Crystal record: MnPt4Pd3 (I4/mmm)

The starting structure is a calculated one from the Alexandria database (agm006067051).

How was it computed?
VASP relaxed the cell in PBEsol, with PBE PAW potentials (Mn_pv, Pd, Pt), a 500 eV cutoff, Gaussian smearing of 0.1 eV. That geometry also served for r2SCAN+SOC (VASP).

Computing times, on virtual CPUs of a shared Intel Xeon server
Method | k-points | One run
PBEsol (VASP) | 10×10×10 | not given
r2SCAN+SOC (VASP) | 10×10×10 | not given
revTPSS (VASP) | 10×10×10 | not given
r2SCAN-L (VASP) | 10×10×10 | not given
PBEsol+DMFT (w2dynamics) | 10×10×10 | 10 min on 16 CPUs
One run is the wall time to compute the 8-atom cell from scratch, at fixed geometry with those k-points, plus any analysis of its bands, orbitals and charges, which differs between methods. DMFT's k-points and times are for primitive cells, which can have fewer atoms, and one run covers its bands and all the iterations of its loop.

The formation energy's elemental references include antiferromagnetic fcc Mn. The anisotropy is the energy with the spins across an axis, as a mean over such directions, less that with them along it. Here that axis is the crystal's main axis of symmetry. It is the spin-orbit part alone, with no dipolar or shape energy, for a perfectly ordered crystal at 0 K, from the magnetic force theorem on a finer k-mesh than the one listed (in the first method, 17×17×17). In tests on 17 metals, PBEsol gave the measured sign for 16, but came within a factor of two for only 10. The spins were started parallel, and another order may lie lower.

What does the calculation predict?
Formation energy (eV/atom): PBEsol gives −0.166
Spin moment per atom (μB): PBEsol gives 0.58, r2SCAN+SOC gives 0.67
Volume per atom (Å³): PBEsol gives 14.56
Magnetocrystalline anisotropy (positive for an easy axis), in meV/atom: PBEsol gives 0.265

It has no band gap in PBEsol, and the states at the Fermi level are mainly Pt d and Pd d. Dynamical mean-field theory (PBEsol+DMFT in w2dynamics; U = 6 eV and J = 0.76 eV on Mn d; U = 5.1 eV and J = 0.7 eV on Pd d) describes the paramagnet at 600 K. Such results depend on U and J. The paramagnet is a metal whose carriers scatter off the localised d electrons of Mn, so no mass enhancement is given. It has unscreened d moments of up to 4.0 μB.

What is known of its stability?
At 0 K, the machine-learned potential MACE-MPA-0 finds no imaginary vibration in a supercell of 32 atoms.

Where are the atoms?
The crystal is tetragonal (I4/mmm). Its primitive cell in extended XYZ format, in Å:
8
Lattice="0 -3.8693 0 -3.8693 0 0 1.9347 -1.9347 -7.7806" pbc="T T T"
Mn 0 0 0
Pd -1.935 -1.935 0
Pd -1.935 -1.935 -3.858
Pd 0 -3.869 -3.922
Pt -1.935 -3.869 -5.88
Pt 0 -1.935 -1.9
Pt 0 -1.935 -5.88
Pt -1.935 -3.869 -1.9